Relaxed structures: TiSe

In TiSe, one Ti atom in 18 was replaced by Sc, Cr or Cu. All runs used one cell of 36 atoms, in which the atoms and the lattice relaxed.

TiSe (P63/mmc), relaxed in vdW-DF3-opt1 (Quantum ESPRESSO):
{"group": "P6_3/mmc", "cell": {"a": 3.381, "c": 6.765}, "sites": [["Se", "2c", "1/3", "2/3", 0.25], ["Ti", "2a", 0, 0, 0]]}

Sc substituting for Ti in TiSe (P63/mmc), 1 in 18, relaxed in r2SCAN (our DFT code):
{"group": "R-3m", "cell": {"a": 10.33, "c": 20.263}, "sites": [["Sc", "3a", 0, 0, 0], ["Se", "18h", 0.1069, 0.5535, 0.5821], ["Se", "18h", 0.1107, 0.2213, 0.5841], ["Se", "18h", 0.111, 0.5555, 0.916], ["Ti", "3b", 0, 0, 0.5], ["Ti", "6c", 0, 0, 0.1662], ["Ti", "6c", 0, 0, 0.3324], ["Ti", "18f", 0, 0.3368, 0], ["Ti", "18g", 0, 0.3287, 0.5]]}

Sc substituting for Ti in TiSe (P63/mmc), 1 in 18, relaxed in PBEsol (our DFT code):
{"group": "R-3m", "cell": {"a": 10.113, "c": 20.303}, "sites": [["Sc", "3a", 0, 0, 0], ["Se", "18h", 0.1073, 0.5536, 0.5821], ["Se", "18h", 0.1108, 0.2217, 0.5838], ["Se", "18h", 0.1111, 0.5555, 0.9162], ["Ti", "3b", 0, 0, 0.5], ["Ti", "6c", 0, 0, 0.1664], ["Ti", "6c", 0, 0, 0.3327], ["Ti", "18f", 0, 0.3357, 0], ["Ti", "18g", 0, 0.3303, 0.5]]}

Sc substituting for Ti in TiSe (P63/mmc), 1 in 18, relaxed in r2SCAN+rVV10 (our DFT code):
{"group": "R-3m", "cell": {"a": 10.279, "c": 20.245}, "sites": [["Sc", "3a", 0, 0, 0], ["Se", "18h", 0.107, 0.5535, 0.5821], ["Se", "18h", 0.1107, 0.2214, 0.584], ["Se", "18h", 0.1111, 0.5555, 0.916], ["Ti", "3b", 0, 0, 0.5], ["Ti", "6c", 0, 0, 0.1662], ["Ti", "6c", 0, 0, 0.3325], ["Ti", "18f", 0, 0.3366, 0], ["Ti", "18g", 0, 0.3289, 0.5]]}

Cr substituting for Ti in TiSe (P63/mmc), 1 in 18, spin-polarized, relaxed in r2SCAN (our DFT code) (doubtful: the cells may be in different spin or electronic states, so their differences needn't come from the stated change):
{"group": "R-3m", "cell": {"a": 10.676, "c": 19.738}, "sites": [["Cr", "3a", 0, 0, 0], ["Se", "18h", 0.1075, 0.5537, 0.5838], ["Se", "18h", 0.1108, 0.2216, 0.2486], ["Se", "18h", 0.111, 0.2221, 0.5832], ["Ti", "3b", 0, 0, 0.5], ["Ti", "6c", 0, 0, 0.1644], ["Ti", "6c", 0, 0, 0.3328], ["Ti", "18f", 0, 0.3399, 0], ["Ti", "18g", 0, 0.3335, 0.5]]}

Cr substituting for Ti in TiSe (P63/mmc), 1 in 18, spin-polarized, relaxed in PBEsol (our DFT code):
{"group": "R-3m", "cell": {"a": 10.105, "c": 20.141}, "sites": [["Cr", "3a", 0, 0, 0], ["Se", "18h", 0.1106, 0.2211, 0.2492], ["Se", "18h", 0.1108, 0.5554, 0.5846], ["Se", "18h", 0.1111, 0.2222, 0.5832], ["Ti", "3b", 0, 0, 0.5], ["Ti", "6c", 0, 0, 0.1648], ["Ti", "6c", 0, 0, 0.3334], ["Ti", "18f", 0, 0.3378, 0], ["Ti", "18g", 0, 0.3356, 0.5]]}

Cr substituting for Ti in TiSe (P63/mmc), 1 in 18, spin-polarized, relaxed in r2SCAN+rVV10 (our DFT code) (doubtful: the cells may be in different spin or electronic states, so their differences needn't come from the stated change):
{"group": "R-3m", "cell": {"a": 10.575, "c": 19.773}, "sites": [["Cr", "3a", 0, 0, 0], ["Se", "18h", 0.1076, 0.5538, 0.5838], ["Se", "18h", 0.1108, 0.2217, 0.2486], ["Se", "18h", 0.111, 0.222, 0.5833], ["Ti", "3b", 0, 0, 0.5], ["Ti", "6c", 0, 0, 0.1644], ["Ti", "6c", 0, 0, 0.3327], ["Ti", "18f", 0, 0.3397, 0], ["Ti", "18g", 0, 0.3333, 0.5]]}

Cu substituting for Ti in TiSe (P63/mmc), 1 in 18, relaxed in r2SCAN (our DFT code):
{"group": "R-3m", "cell": {"a": 10.484, "c": 19.742}, "sites": [["Cu", "3a", 0, 0, 0], ["Se", "18h", 0.1031, 0.5516, 0.5899], ["Se", "18h", 0.1074, 0.2149, 0.245], ["Se", "18h", 0.111, 0.222, 0.5818], ["Ti", "3b", 0, 0, 0.5], ["Ti", "6c", 0, 0, 0.157], ["Ti", "6c", 0, 0, 0.3334], ["Ti", "18f", 0, 0.3588, 0], ["Ti", "18g", 0, 0.3478, 0.5]]}

Cu substituting for Ti in TiSe (P63/mmc), 1 in 18, relaxed in PBEsol (our DFT code):
{"group": "R-3m", "cell": {"a": 10.204, "c": 19.937}, "sites": [["Cu", "3a", 0, 0, 0], ["Se", "18h", 0.106, 0.553, 0.5869], ["Se", "18h", 0.1091, 0.2181, 0.2472], ["Se", "18h", 0.1107, 0.2213, 0.583], ["Ti", "3b", 0, 0, 0.5], ["Ti", "6c", 0, 0, 0.1605], ["Ti", "6c", 0, 0, 0.3327], ["Ti", "18f", 0, 0.3491, 0], ["Ti", "18g", 0, 0.339, 0.5]]}

Cu substituting for Ti in TiSe (P63/mmc), 1 in 18, relaxed in vdW-DF3-opt1 (Quantum ESPRESSO):
{"group": "R-3m", "cell": {"a": 10.304, "c": 19.896}, "sites": [["Cu", "3a", 0, 0, 0], ["Se", "18h", 0.1044, 0.5522, 0.5881], ["Se", "18h", 0.1084, 0.2168, 0.2463], ["Se", "18h", 0.1107, 0.2215, 0.5826], ["Ti", "3b", 0, 0, 0.5], ["Ti", "6c", 0, 0, 0.1588], ["Ti", "6c", 0, 0, 0.3329], ["Ti", "18f", 0, 0.3529, 0], ["Ti", "18g", 0, 0.3413, 0.5]]}

Cu substituting for Ti in TiSe (P63/mmc), 1 in 18, relaxed in r2SCAN+rVV10 (our DFT code):
{"group": "R-3m", "cell": {"a": 10.426, "c": 19.742}, "sites": [["Cu", "3a", 0, 0, 0], ["Se", "18h", 0.1034, 0.5517, 0.5898], ["Se", "18h", 0.1075, 0.2151, 0.2452], ["Se", "18h", 0.111, 0.222, 0.5819], ["Ti", "3b", 0, 0, 0.5], ["Ti", "6c", 0, 0, 0.1571], ["Ti", "6c", 0, 0, 0.3333], ["Ti", "18f", 0, 0.3577, 0], ["Ti", "18g", 0, 0.3466, 0.5]]}
